Crystal record: CaB2TiO6 (R-3c)

This crystal was derived from BaB2HfO6 (R3c) by replacing Ba by Ca, then replacing Hf by Ti.

We optimised the atoms and lattice with plane-wave HSE06, keeping the symmetry. For comparison we relaxed it with r2SCAN, the hybrid HISS+SOC and the machine-learned potential MACE-MPA-0.

Computing times, on virtual CPUs of a shared AMD EPYC server
Method | k-points | One run
HSE06 | 5×5×5 | 66 s on 4 CPUs
r2SCAN | 5×5×5 | 44 s on 1 CPU
r2SCAN+rVV10 | 5×5×5 | 23 s on 1 CPU
HISS+SOC | 3×3×3 | 3.3 min on 4 CPUs
MACE-MPA-0 | n/a | under 1 s on 1 CPU
PBEsol+DMFT (w2dynamics) | 8×8×8 | not given
One run is the wall time to compute the 20-atom cell from scratch, at fixed geometry with those k-points, plus any analysis of its bands, orbitals and charges, which differs between methods. Semilocal runs correct the energies, forces and stresses of HISS+SOC for a coarse k-mesh, and a single run's time leaves them out. DMFT's k-points and times are for primitive cells, which can have fewer atoms, and one run covers its bands and all the iterations of its loop.

HISS is a doubly range-separated hybrid on PBE, with exact exchange only at middle range.

{"space_group": "R-3c (No. 167, hexagonal axes)", "abc_angstrom": [4.791, 4.791, 31.819], "angles": [90, 90, 120], "sites": [["B", "12c", 0, 0, 0.1317], ["O", "36f", 0.0739, 0.36, 0.0362], ["Ca", "6a", 0, 0, 0.25], ["Ti", "6b", 0, 0, 0]]}

Ca has 6 O at 2.41 Å; Ti has 6 O at 1.95 Å; B has 3 O at 1.37 Å.

At 0 K, HSE06 finds no imaginary vibration at the zone centre.

Band gap (eV): HSE06 gives 5.03, r2SCAN gives 3.63, HISS+SOC gives 5.98
Formation energy (eV/atom): HSE06 gives −2.926, r2SCAN gives −3.038, MACE-MPA-0 gives −2.965
Volume per atom (Å³): HSE06 gives 10.54, r2SCAN gives 10.53, HISS+SOC gives 10.42, MACE-MPA-0 gives 10.86
Bulk modulus (GPa): MACE-MPA-0 gives 117
Harmonic-mean hole mass (m_e): r2SCAN gives 2.10, HISS+SOC gives 2.19
Shear modulus (GPa): MACE-MPA-0 gives 50
Debye temperature from elasticity (K): MACE-MPA-0 gives 598

In HSE06 the gap is nearly direct. Dynamical mean-field theory (PBEsol+DMFT in w2dynamics; U = 4.6 eV and J = 0.57 eV on Ti d; a static U of 8 eV on O p) describes the paramagnet at 600 K. Such results depend on U and J, and a gap is typically 0.6 eV off. The paramagnet is an insulator, whose states are 2% Ti d just below the gap and 89% just above. It has a gap of about 4.8 eV and no large unscreened d moment.